Relaxed structures: Mg2ZnS2Se

In Mg2ZnS2Se, a fraction x of the Se atoms was replaced by Te. Every composition used one cell of 12 atoms with 2 of these sites, and the atoms and the lattice relaxed.

Mg2ZnS2Se (Cmc21), relaxed in optB86b-vdW (VASP):
{"group": "Cmc2_1", "cell": {"a": 12.002, "b": 6.978, "c": 6.549}, "sites": [["Mg", "8b", 0.1709, 0.1624, 0.4995], ["S", "8b", 0.1635, 0.1684, 0.1248], ["Se", "4a", 0, 0.3415, 0.6385], ["Zn", "4a", 0, 0.3241, 0.0155]]}

Mg2ZnS2Se (Cmc21), relaxed in HSE12 (our DFT code):
{"group": "Cmc2_1", "cell": {"a": 12.011, "b": 6.978, "c": 6.533}, "sites": [["Mg", "8b", 0.1709, 0.1622, 0.5], ["S", "8b", 0.1636, 0.1687, 0.1244], ["Se", "4a", 0, 0.3408, 0.638], ["Zn", "4a", 0, 0.325, 0.0158]]}

Mg2ZnS2Se (Cmc21), relaxed in LDA (CP2K):
{"group": "Cmc2_1", "cell": {"a": 11.868, "b": 6.922, "c": 6.498}, "sites": [["Mg", "8b", 0.1694, 0.1609, 0.4997], ["S", "8b", 0.1618, 0.172, 0.1231], ["Se", "4a", 0, 0.3443, 0.6419], ["Zn", "4a", 0, 0.326, 0.0151]]}

Mg4Zn2S4TeSe (Cm), relaxed in r2SCAN (our DFT code):
{"group": "Cm", "cell": {"a": 7.07, "b": 12.103, "c": 6.649, "beta": 90.18}, "sites": [["Mg", "4b", 0.1622, 0.1705, 0.5029], ["Mg", "4b", 0.348, 0.319, 0.0079], ["S", "4b", 0.1675, 0.163, 0.8743], ["S", "4b", 0.3332, 0.3345, 0.3756], ["Se", "2a", 0.3373, 0, 0.3597], ["Te", "2a", 0.1573, 0.5, 0.8593], ["Zn", "2a", 0.1751, 0.5, 0.4643], ["Zn", "2a", 0.3085, 0, 0.9898]]}

Mg4Zn2S4TeSe (Cm), relaxed in optB86b-vdW (VASP):
{"group": "Cm", "cell": {"a": 7.076, "b": 12.111, "c": 6.66, "beta": 90.17}, "sites": [["Mg", "4b", 0.1623, 0.1708, 0.5031], ["Mg", "4b", 0.3479, 0.3186, 0.0084], ["S", "4b", 0.1667, 0.1636, 0.8735], ["S", "4b", 0.3341, 0.3339, 0.3754], ["Se", "2a", 0.3368, 0, 0.3603], ["Te", "2a", 0.1578, 0.5, 0.86], ["Zn", "2a", 0.176, 0.5, 0.4645], ["Zn", "2a", 0.3075, 0, 0.9891]]}

Mg4Zn2S4TeSe (Cm), relaxed in HSE12 (our DFT code):
{"group": "Cm", "cell": {"a": 7.075, "b": 12.124, "c": 6.645, "beta": 90.16}, "sites": [["Mg", "4b", 0.1621, 0.1708, 0.5029], ["Mg", "4b", 0.348, 0.3189, 0.0077], ["S", "4b", 0.1671, 0.1636, 0.8741], ["S", "4b", 0.3338, 0.3338, 0.3754], ["Se", "2a", 0.3362, 0, 0.3611], ["Te", "2a", 0.1584, 0.5, 0.8604], ["Zn", "2a", 0.1755, 0.5, 0.4636], ["Zn", "2a", 0.308, 0, 0.9897]]}

Mg4Zn2S4TeSe (Cm), relaxed in LDA (CP2K):
{"group": "Cm", "cell": {"a": 7.022, "b": 11.967, "c": 6.612, "beta": 90.24}, "sites": [["Mg", "4b", 0.164, 0.1694, 0.504], ["Mg", "4b", 0.3464, 0.32, 0.0074], ["S", "4b", 0.1676, 0.1616, 0.8756], ["S", "4b", 0.3328, 0.3358, 0.3767], ["Se", "2a", 0.3418, 0, 0.3569], ["Te", "2a", 0.1528, 0.5, 0.856], ["Zn", "2a", 0.1766, 0.5, 0.4636], ["Zn", "2a", 0.3072, 0, 0.9908]]}

Mg2ZnS2Te (Cmc21), relaxed in r2SCAN (our DFT code):
{"group": "Cmc2_1", "cell": {"a": 12.228, "b": 7.161, "c": 6.76}, "sites": [["Mg", "8b", 0.1808, 0.1524, 0.4895], ["S", "8b", 0.1657, 0.1653, 0.1256], ["Te", "4a", 0, 0.3385, 0.6417], ["Zn", "4a", 0, 0.3075, 0.0307]]}

Mg2ZnS2Te (Cmc21), relaxed in MS-B86bl (VASP):
{"group": "Cmc2_1", "cell": {"a": 12.336, "b": 7.226, "c": 6.794}, "sites": [["Mg", "8b", 0.1805, 0.1529, 0.4888], ["S", "8b", 0.1658, 0.165, 0.1244], ["Te", "4a", 0, 0.3394, 0.6433], ["Zn", "4a", 0, 0.3101, 0.0328]]}

Mg2ZnS2Te (Cmc21), relaxed in HSE12 (our DFT code):
{"group": "Cmc2_1", "cell": {"a": 12.246, "b": 7.165, "c": 6.753}, "sites": [["Mg", "8b", 0.1809, 0.1526, 0.4897], ["S", "8b", 0.1663, 0.1646, 0.1258], ["Te", "4a", 0, 0.3377, 0.6404], ["Zn", "4a", 0, 0.3068, 0.0312]]}

Mg2ZnS2Te (Cmc21), relaxed in LDA (CP2K):
{"group": "Cmc2_1", "cell": {"a": 12.076, "b": 7.112, "c": 6.726}, "sites": [["Mg", "8b", 0.1798, 0.1538, 0.4889], ["S", "8b", 0.1643, 0.1655, 0.1245], ["Te", "4a", 0, 0.3428, 0.645], ["Zn", "4a", 0, 0.3061, 0.0308]]}
